Relaxed structures: AgSn2Sb3

One point defect at a time was put into AgSn2Sb3: Sn vacancy (site 1 of 2); Ag-on-Sn antisite (site 2 of 2); Sb vacancy (site 3 of 3). The perfect cell has 36 atoms. Its lattice was held, and the atoms relaxed.

A neutral Ag-on-Sn antisite (site 2 of 2) in AgSn2Sb3 (Cc), 36-atom cell, relaxed in PBEsol:
36
Lattice="-1.3009 -6.8581 -7.4325 -1.3009 6.8581 -7.4325 10.5085 0 -7.4392" pbc="T T T"
Sb 7.746 1.043 -19.624
Ag 6.587 -1.152 -18.542
Sb 6.609 -0.986 -15.859
Sb 2.752 1.097 -15.854
Sb 6.482 3.353 -15.792
Sn 5.259 -3.307 -15.011
Sn 1.147 -1.117 -14.988
Ag 9.126 -1.081 -14.963
Ag 5.268 1.123 -14.884
Sb 9.226 -1.136 -12.274
Sb 5.125 1.002 -12.209
Sb 1.186 3.499 -12.157
Sb 5.155 -3.371 -12.122
Sb 1.392 -1.158 -12.118
Sb 9.086 3.486 -12.11
Sb 5.366 5.716 -12.115
Sn 3.79 -5.757 -11.283
Sn 3.917 3.393 -11.284
Sn -0.004 -3.499 -11.193
Sn 7.896 -3.408 -11.233
Ag 3.933 -1.174 -11.157
Sn -0.111 1.12 -11.22
Sn 7.778 1.075 -11.239
Sb 3.766 -1.045 -8.487
Sb -0.198 5.875 -8.53
Sb -0.184 -3.352 -8.35
Sb 0.041 1.024 -8.387
Sb 7.977 1.183 -8.373
Sb 3.802 3.361 -8.408
Sn 2.56 -3.455 -7.596
Sn 6.43 -1.1 -7.552
Sn -1.26 3.421 -7.561
Ag 2.587 1.163 -7.482
Ag -1.271 -5.642 -7.429
Sb 2.441 0.985 -4.815
Ag 1.213 -1.181 -3.76

A neutral Ag-on-Sn antisite (site 2 of 2) in AgSn2Sb3 (Cc), 36-atom cell, relaxed in r2SCAN:
36
Lattice="-1.3237 -6.8981 -7.5019 -1.3237 6.8981 -7.5019 10.5565 0 -7.4848" pbc="T T T"
Sb 7.767 1.083 -19.774
Ag 6.595 -1.146 -18.692
Sb 6.613 -1.037 -15.975
Sb 2.723 1.094 -16
Sb 6.491 3.373 -15.922
Sn 5.252 -3.349 -15.122
Sn 1.125 -1.131 -15.122
Ag 9.159 -1.097 -15.075
Ag 5.269 1.101 -15.005
Sb 9.222 -1.136 -12.351
Sb 5.141 1.047 -12.295
Sb 1.179 3.521 -12.274
Sb 5.163 -3.397 -12.217
Sb 1.356 -1.151 -12.239
Sb 9.128 3.495 -12.206
Sb 5.358 5.758 -12.216
Sn 3.79 -5.784 -11.373
Sn 3.913 3.429 -11.372
Sn -0.022 -3.509 -11.302
Sn 7.913 -3.421 -11.309
Sn -0.133 1.143 -11.329
Sn 7.794 1.091 -11.317
Ag 3.931 -1.161 -11.25
Sb -0.202 5.88 -8.595
Sb 3.797 -1.078 -8.547
Sb 0.009 1.043 -8.49
Sb 3.809 3.383 -8.482
Sb -0.168 -3.383 -8.449
Sb 7.988 1.179 -8.439
Sn 2.573 -3.48 -7.658
Sn 6.457 -1.118 -7.599
Ag 2.577 1.152 -7.55
Sn -1.29 3.432 -7.629
Ag -1.291 -5.681 -7.5
Sb 2.466 1.022 -4.849
Ag 1.202 -1.167 -3.794

A neutral Sb vacancy (site 3 of 3) in AgSn2Sb3 (Cc), 36-atom cell, relaxed in PBEsol:
35
Lattice="-1.3009 -6.8581 -7.4325 -1.3009 6.8581 -7.4325 10.5085 0 -7.4392" pbc="T T T"
Sb 7.624 0.797 -19.393
Ag 6.699 -1.311 -17.674
Sb 2.694 1.145 -15.93
Sb 6.533 3.463 -15.916
Sn 5.481 -3.032 -15.437
Sn 8.601 -1.062 -15.397
Sn 1.191 -1.157 -15.018
Ag 5.069 1.57 -14.757
Ag 9.181 -5.749 -14.662
Sb 5.218 -3.351 -12.454
Sb 9.263 -1.177 -12.486
Sb 5.126 0.966 -12.174
Sb 1.412 -1.176 -12.107
Sb 1.174 3.473 -12.139
Sb 9.008 3.527 -11.998
Sb 5.541 5.706 -11.97
Sn 3.87 -5.715 -11.394
Sn 7.887 -3.455 -11.38
Sn 7.814 1.002 -11.275
Sn 3.932 3.39 -11.27
Sn -0.036 -3.504 -11.193
Ag 3.987 -1.301 -11.19
Sn -0.149 1.085 -11.203
Sb 3.864 -1.057 -8.512
Sb -0.181 5.874 -8.506
Sb 8.003 1.194 -8.415
Sb 3.912 3.334 -8.406
Sb -0.225 -3.462 -8.315
Sb 0.085 1.054 -8.342
Sn 2.559 -3.397 -7.575
Sn 6.51 -1.064 -7.453
Ag 2.668 1.123 -7.468
Sn -1.269 3.463 -7.496
Sb 2.458 1.001 -4.804
Ag 1.214 -1.174 -3.761

A neutral Sb vacancy (site 3 of 3) in AgSn2Sb3 (Cc), 36-atom cell, relaxed in r2SCAN:
35
Lattice="-1.3237 -6.8981 -7.5019 -1.3237 6.8981 -7.5019 10.5565 0 -7.4848" pbc="T T T"
Sb 7.672 0.885 -19.578
Ag 6.804 -1.248 -17.848
Sb 2.66 1.117 -16.068
Sb 6.546 3.47 -16.041
Sn 5.449 -3.103 -15.469
Sn 8.673 -1.065 -15.494
Sn 1.156 -1.184 -15.151
Ag 5.066 1.542 -14.894
Ag 9.198 -5.777 -14.816
Sb 9.258 -1.16 -12.555
Sb 5.213 -3.402 -12.488
Sb 5.139 1 -12.272
Sb 1.171 3.494 -12.258
Sb 1.378 -1.169 -12.233
Sb 9.067 3.529 -12.104
Sb 5.494 5.738 -12.106
Sn 3.85 -5.767 -11.466
Sn 7.904 -3.452 -11.446
Sn 7.819 1.033 -11.352
Sn 3.927 3.413 -11.365
Sn -0.045 -3.508 -11.304
Ag 3.979 -1.285 -11.274
Sn -0.158 1.112 -11.319
Sb 3.87 -1.103 -8.563
Sb -0.189 5.875 -8.572
Sb 7.99 1.176 -8.48
Sb 3.905 3.352 -8.488
Sb -0.213 -3.469 -8.419
Sb 0.07 1.078 -8.448
Sn 2.569 -3.444 -7.637
Sn -1.293 3.472 -7.572
Sn 6.514 -1.098 -7.523
Ag 2.67 1.111 -7.522
Sb 2.476 1.037 -4.83
Ag 1.209 -1.169 -3.79
